Relaxed structures: Ge

Films of Ge with (10-11) faces were cut to different thicknesses. Hydrogen caps every broken bond. The in-plane lattice was held at the bulk's, and all atoms relaxed.

The (10-11) surface of Ge (P63/mmc), 7.8 Å film, hydrogen-capped, relaxed in PBE (GPAW):
16
Lattice="4.0633 0 0 -2.0317 7.565 0 0 0 22.7715" pbc="T T F"
H 0 7.401 6.501
H 2.032 2.318 6.9
Ge 2.032 0.93 7.615
H 0 4.565 8.009
Ge 0 0.724 8.999
Ge 0 4.787 9.563
Ge 2.032 6.074 10.159
Ge 0 2.555 10.676
Ge 2.032 2.356 12.095
Ge 2.032 6.401 12.613
Ge 2.032 0.123 13.208
Ge 2.032 4.186 13.773
H 2.032 0.346 14.763
Ge 0 3.981 15.156
H 0 2.592 15.872
H 0 5.074 16.27

The (10-11) surface of Ge (P63/mmc), 10.9 Å film, hydrogen-capped, relaxed in PBE (GPAW):
20
Lattice="4.0633 0 0 -2.0317 7.565 0 0 0 25.8873" pbc="T T F"
H 0 7.406 6.502
H 2.032 2.324 6.899
Ge 2.032 0.936 7.615
H 0 4.559 8.018
Ge 0 0.73 8.999
Ge 0 4.787 9.572
Ge 2.032 6.08 10.16
Ge 0 2.553 10.687
Ge 2.032 2.351 12.108
Ge 2.032 6.416 12.618
Ge 2.032 0.131 13.269
Ge 2.032 4.196 13.779
Ge 0 3.994 15.201
Ge 2.032 0.467 15.727
Ge 0 1.76 16.315
Ge 0 5.817 16.888
H 0 1.988 17.87
Ge 2.032 5.611 18.272
H 2.032 4.223 18.989
H 2.032 6.706 19.385

The (10-11) surface of Ge (P63/mmc), 14.0 Å film, hydrogen-capped, relaxed in PBE (GPAW):
24
Lattice="4.0633 0 0 -2.0317 7.565 0 0 0 29.0031" pbc="T T F"
H 0 7.385 6.516
H 2.032 2.307 6.886
Ge 2.032 0.927 7.618
H 0 4.564 8.019
Ge 0 0.73 9.004
Ge 0 4.789 9.575
Ge 2.032 6.081 10.167
Ge 0 2.556 10.688
Ge 2.032 2.354 12.11
Ge 2.032 6.415 12.627
Ge 2.032 0.135 13.271
Ge 2.032 4.193 13.789
Ge 0 3.991 15.214
Ge 2.032 0.484 15.732
Ge 0 1.769 16.376
Ge 0 5.83 16.893
Ge 2.032 5.628 18.315
Ge 0 2.103 18.836
Ge 2.032 3.395 19.428
Ge 2.032 7.454 19.999
H 2.032 3.62 20.984
Ge 0 7.257 21.385
H 0 5.877 22.117
H 2.032 0.799 22.487

The (10-11) surface of Ge (P63/mmc), 17.1 Å film, hydrogen-capped, relaxed in PBE (GPAW):
28
Lattice="4.0633 0 0 -2.0317 7.565 0 0 0 32.1189" pbc="T T F"
H 0 7.381 6.521
H 2.032 2.303 6.889
Ge 2.032 0.924 7.622
H 0 4.561 8.025
Ge 0 0.728 9.008
Ge 0 4.787 9.581
Ge 2.032 6.079 10.171
Ge 0 2.553 10.693
Ge 2.032 2.353 12.115
Ge 2.032 6.415 12.631
Ge 2.032 0.134 13.278
Ge 2.032 4.194 13.792
Ge 0 3.994 15.216
Ge 2.032 0.483 15.74
Ge 0 1.772 16.379
Ge 0 5.827 16.903
Ge 2.032 5.627 18.327
Ge 0 2.122 18.841
Ge 2.032 3.405 19.488
Ge 2.032 7.468 20.004
Ge 0 7.267 21.426
Ge 2.032 3.741 21.948
Ge 0 5.034 22.538
Ge 2.032 1.527 23.111
H 0 5.26 24.094
Ge 0 1.332 24.497
H 2.032 7.517 25.23
H 0 2.44 25.598
